Relaxed structures: K3Rb3H4F2

In K3Rb3H4F2, every F atom was replaced by Cl or Br. Each began in the structure of K3Rb3H4F2, and the atoms and the lattice relaxed within its symmetry.

K3Rb3H4F2 (C2), relaxed in HSE06 (our DFT code):
{"group": "C2", "cell": {"a": 7.016, "b": 12.198, "c": 7.013, "beta": 109.74}, "sites": [["F", "4c", 0.2443, 0.0039, 0.7472], ["H", "4c", 0.2431, 0.1577, 0.2564], ["H", "4c", 0.2458, 0.3385, 0.7475], ["K", "2a", 0, 0.0014, 0], ["K", "2b", 0, 0.1562, 0.5], ["K", "2b", 0, 0.4999, 0.5], ["Rb", "2a", 0, 0.3412, 0], ["Rb", "2a", 0, 0.6599, 0], ["Rb", "2b", 0, 0.8412, 0.5]]}

K3Rb3H4F2 (C2), relaxed in vdW-DF2 (VASP):
{"group": "C2", "cell": {"a": 7.024, "b": 12.225, "c": 7.02, "beta": 109.52}, "sites": [["F", "4c", 0.2441, 0.0042, 0.7465], ["H", "4c", 0.2424, 0.1572, 0.2567], ["H", "4c", 0.2452, 0.3385, 0.7468], ["K", "2a", 0, 0.0014, 0], ["K", "2b", 0, 0.1581, 0.5], ["K", "2b", 0, 0.4998, 0.5], ["Rb", "2a", 0, 0.3398, 0], ["Rb", "2a", 0, 0.6619, 0], ["Rb", "2b", 0, 0.8391, 0.5]]}

K3Rb3H4F2 (C2), relaxed in r2SCAN+D4+SOC (our DFT code):
{"group": "C2", "cell": {"a": 6.939, "b": 12.093, "c": 6.935, "beta": 109.66}, "sites": [["F", "4c", 0.2439, 0.0042, 0.7466], ["H", "4c", 0.2426, 0.1575, 0.2564], ["H", "4c", 0.2454, 0.3382, 0.747], ["K", "2a", 0, 0.0011, 0], ["K", "2b", 0, 0.156, 0.5], ["K", "2b", 0, 0.4999, 0.5], ["Rb", "2a", 0, 0.3423, 0], ["Rb", "2a", 0, 0.6598, 0], ["Rb", "2b", 0, 0.8413, 0.5]]}

K3Rb3H4F2 (C2), relaxed in HISS (our DFT code):
{"group": "C2", "cell": {"a": 6.973, "b": 12.12, "c": 6.97, "beta": 109.73}, "sites": [["F", "4c", 0.2443, 0.0039, 0.7472], ["H", "4c", 0.2433, 0.158, 0.2562], ["H", "4c", 0.2458, 0.3382, 0.7474], ["K", "2a", 0, 0.0012, 0], ["K", "2b", 0, 0.1564, 0.5], ["K", "2b", 0, 0.4999, 0.5], ["Rb", "2a", 0, 0.3413, 0], ["Rb", "2a", 0, 0.66, 0], ["Rb", "2b", 0, 0.841, 0.5]]}

K3Rb3H4F2 (C2), relaxed in BLYP+D3 (SIESTA):
{"group": "C2", "cell": {"a": 7.03, "b": 12.245, "c": 7.026, "beta": 109.56}, "sites": [["F", "4c", 0.2441, 0.0042, 0.7467], ["H", "4c", 0.2428, 0.1573, 0.2565], ["H", "4c", 0.2455, 0.3388, 0.7472], ["K", "2a", 0, 0.002, 0], ["K", "2b", 0, 0.1573, 0.5], ["K", "2b", 0, 0.4996, 0.5], ["Rb", "2a", 0, 0.3391, 0], ["Rb", "2a", 0, 0.6628, 0], ["Rb", "2b", 0, 0.8385, 0.5]]}

K3Rb3H4Cl2 (C2), relaxed in PBEsol (our DFT code):
{"group": "C2", "cell": {"a": 7.404, "b": 12.819, "c": 7.401, "beta": 109.96}, "sites": [["Cl", "4c", 0.245, 0.0037, 0.7463], ["H", "4c", 0.2417, 0.3356, 0.7431], ["H", "4c", 0.2443, 0.1598, 0.2527], ["K", "2a", 0, 0.004, 0], ["K", "2b", 0, 0.1804, 0.5], ["K", "2b", 0, 0.498, 0.5], ["Rb", "2a", 0, 0.3194, 0], ["Rb", "2a", 0, 0.6838, 0], ["Rb", "2b", 0, 0.8163, 0.5]]}

K3Rb3H4Cl2 (C2), relaxed in r2SCAN (our DFT code):
{"group": "C2", "cell": {"a": 7.482, "b": 12.956, "c": 7.479, "beta": 109.91}, "sites": [["Cl", "4c", 0.2449, 0.0039, 0.7463], ["H", "4c", 0.2414, 0.336, 0.7428], ["H", "4c", 0.2438, 0.1593, 0.2532], ["K", "2a", 0, 0.004, 0], ["K", "2b", 0, 0.1801, 0.5], ["K", "2b", 0, 0.498, 0.5], ["Rb", "2a", 0, 0.3192, 0], ["Rb", "2a", 0, 0.6843, 0], ["Rb", "2b", 0, 0.816, 0.5]]}

K3Rb3H4Cl2 (C2), relaxed in vdW-DF2 (VASP):
{"group": "C2", "cell": {"a": 7.524, "b": 13.015, "c": 7.52, "beta": 110.07}, "sites": [["Cl", "4c", 0.2444, 0.0041, 0.7458], ["H", "4c", 0.2407, 0.3361, 0.7423], ["H", "4c", 0.2436, 0.1589, 0.253], ["K", "2a", 0, 0.0042, 0], ["K", "2b", 0, 0.182, 0.5], ["K", "2b", 0, 0.4975, 0.5], ["Rb", "2a", 0, 0.318, 0], ["Rb", "2a", 0, 0.6858, 0], ["Rb", "2b", 0, 0.8142, 0.5]]}

K3Rb3H4Cl2 (C2), relaxed in r2SCAN+D4+SOC (our DFT code):
{"group": "C2", "cell": {"a": 7.446, "b": 12.899, "c": 7.443, "beta": 109.97}, "sites": [["Cl", "4c", 0.2449, 0.004, 0.7462], ["H", "4c", 0.2415, 0.3365, 0.7429], ["H", "4c", 0.2438, 0.1589, 0.2533], ["K", "2a", 0, 0.0036, 0], ["K", "2b", 0, 0.1805, 0.5], ["K", "2b", 0, 0.4981, 0.5], ["Rb", "2a", 0, 0.3188, 0], ["Rb", "2a", 0, 0.6848, 0], ["Rb", "2b", 0, 0.8155, 0.5]]}

K3Rb3H4Cl2 (C2), relaxed in HISS (our DFT code):
{"group": "C2", "cell": {"a": 7.47, "b": 12.933, "c": 7.467, "beta": 109.95}, "sites": [["Cl", "4c", 0.245, 0.0037, 0.7464], ["H", "4c", 0.2417, 0.335, 0.7432], ["H", "4c", 0.2443, 0.1603, 0.2526], ["K", "2a", 0, 0.0044, 0], ["K", "2b", 0, 0.1803, 0.5], ["K", "2b", 0, 0.4978, 0.5], ["Rb", "2a", 0, 0.3193, 0], ["Rb", "2a", 0, 0.6838, 0], ["Rb", "2b", 0, 0.8163, 0.5]]}

K3Rb3H4Cl2 (C2), relaxed in BLYP+D3 (SIESTA):
{"group": "C2", "cell": {"a": 7.675, "b": 13.162, "c": 7.676, "beta": 109.87}, "sites": [["Cl", "4c", 0.244, 0.0046, 0.7467], ["H", "4c", 0.2377, 0.3332, 0.7393], ["H", "4c", 0.244, 0.1609, 0.2498], ["K", "2a", 0, 0.0099, 0], ["K", "2b", 0, 0.1832, 0.5], ["K", "2b", 0, 0.4949, 0.5], ["Rb", "2a", 0, 0.3143, 0], ["Rb", "2a", 0, 0.6912, 0], ["Rb", "2b", 0, 0.8092, 0.5]]}

K3Rb3H4Br2 (C2), relaxed in PBEsol (our DFT code):
{"group": "C2", "cell": {"a": 7.606, "b": 13.083, "c": 7.606, "beta": 110.97}, "sites": [["Br", "4c", 0.2446, 0.0036, 0.7457], ["H", "4c", 0.2394, 0.3343, 0.7408], ["H", "4c", 0.245, 0.1605, 0.25], ["K", "2a", 0, 0.0064, 0], ["K", "2b", 0, 0.1883, 0.5], ["K", "2b", 0, 0.4963, 0.5], ["Rb", "2a", 0, 0.3126, 0], ["Rb", "2a", 0, 0.6916, 0], ["Rb", "2b", 0, 0.8079, 0.5]]}

K3Rb3H4Br2 (C2), relaxed in r2SCAN (our DFT code):
{"group": "C2", "cell": {"a": 7.693, "b": 13.219, "c": 7.689, "beta": 110.81}, "sites": [["Br", "4c", 0.2448, 0.0038, 0.7461], ["H", "4c", 0.239, 0.3346, 0.7405], ["H", "4c", 0.2445, 0.1601, 0.2506], ["K", "2a", 0, 0.0064, 0], ["K", "2b", 0, 0.1879, 0.5], ["K", "2b", 0, 0.4963, 0.5], ["Rb", "2a", 0, 0.3123, 0], ["Rb", "2a", 0, 0.6922, 0], ["Rb", "2b", 0, 0.8079, 0.5]]}

K3Rb3H4Br2 (C2), relaxed in vdW-DF2 (VASP):
{"group": "C2", "cell": {"a": 7.751, "b": 13.311, "c": 7.747, "beta": 111.1}, "sites": [["Br", "4c", 0.2442, 0.004, 0.7455], ["H", "4c", 0.2382, 0.3347, 0.7399], ["H", "4c", 0.2445, 0.1598, 0.2502], ["K", "2a", 0, 0.0067, 0], ["K", "2b", 0, 0.1903, 0.5], ["K", "2b", 0, 0.4956, 0.5], ["Rb", "2a", 0, 0.3108, 0], ["Rb", "2a", 0, 0.6941, 0], ["Rb", "2b", 0, 0.8055, 0.5]]}

K3Rb3H4Br2 (C2), relaxed in r2SCAN+D4+SOC (our DFT code):
{"group": "C2", "cell": {"a": 7.661, "b": 13.178, "c": 7.657, "beta": 110.9}, "sites": [["Br", "4c", 0.2448, 0.0038, 0.746], ["H", "4c", 0.2394, 0.3351, 0.7409], ["H", "4c", 0.2445, 0.1598, 0.2511], ["K", "2a", 0, 0.0056, 0], ["K", "2b", 0, 0.1883, 0.5], ["K", "2b", 0, 0.4967, 0.5], ["Rb", "2a", 0, 0.3118, 0], ["Rb", "2a", 0, 0.6925, 0], ["Rb", "2b", 0, 0.8075, 0.5]]}

K3Rb3H4Br2 (C2), relaxed in HISS (our DFT code):
{"group": "C2", "cell": {"a": 7.681, "b": 13.208, "c": 7.678, "beta": 110.96}, "sites": [["Br", "4c", 0.2447, 0.0036, 0.746], ["H", "4c", 0.239, 0.3334, 0.7405], ["H", "4c", 0.245, 0.1613, 0.2496], ["K", "2a", 0, 0.0073, 0], ["K", "2b", 0, 0.1882, 0.5], ["K", "2b", 0, 0.4958, 0.5], ["Rb", "2a", 0, 0.3126, 0], ["Rb", "2a", 0, 0.6917, 0], ["Rb", "2b", 0, 0.8079, 0.5]]}

K3Rb3H4Br2 (C2), relaxed in BLYP+D3 (SIESTA):
{"group": "C2", "cell": {"a": 7.88, "b": 13.348, "c": 7.884, "beta": 110.98}, "sites": [["Br", "4c", 0.2433, 0.0046, 0.7459], ["H", "4c", 0.2348, 0.3322, 0.7363], ["H", "4c", 0.2452, 0.1611, 0.2457], ["K", "2a", 0, 0.0123, 0], ["K", "2b", 0, 0.1914, 0.5], ["K", "2b", 0, 0.4932, 0.5], ["Rb", "2a", 0, 0.3071, 0], ["Rb", "2a", 0, 0.7006, 0], ["Rb", "2b", 0, 0.7997, 0.5]]}
